Computed properties of Hf3TiC4 (Cmmm)

The starting structure is that of HfC (Fm-3m), with 1/4 of the Hf replaced by Ti in one ordered arrangement.

Method
GPAW relaxed the cell in PBE, with GPAW's PBE PAW data sets, plane waves to 550 eV, Gaussian smearing of 0.1 eV. A copy was also relaxed with the machine-learned potential PET-OMAD-S.

Computing times, on virtual CPUs of a shared server
Method | k-points | One run
PBE (GPAW) | 7×7×12 | 2.4 min on 6 CPUs
revTPSS (VASP) | 7×7×12 | not given
PET-OMAD-S | n/a | under 1 s on 1 CPU
One run is the wall time to compute the 8-atom cell from scratch, at fixed geometry with those k-points, plus any analysis of its bands, orbitals and charges, which differs between methods.

The density of states is a broadened average over interpolated bands, and can be 20% or more from the value at the Fermi level itself. The formation energy's elemental references include diamond-cubic C.

Properties
Formation energy (eV/atom): PBE gives −0.921, PET-OMAD-S gives −0.954
Bulk modulus (GPa): PET-OMAD-S gives 234
Density of states within 0.4 eV of E_F (states/eV per atom): PBE gives 0.16

Stability
At 0 K, PET-OMAD-S finds no imaginary vibration in a supercell of 16 atoms.

Structure
The crystal is orthorhombic (Cmmm). Its primitive cell in fractional coordinates:
a, b, c = 5.616, 5.616, 3.248 Å; α, β, γ = 90°, 90°, 109.48°
C 0.7538 0.2462 0
C 0.2423 0.2423 0.5
C 0.7577 0.7577 0.5
C 0.2462 0.7538 0
Ti 0 0 0
Hf 0.5 0 0.5
Hf 0 0.5 0.5
Hf 0.5 0.5 0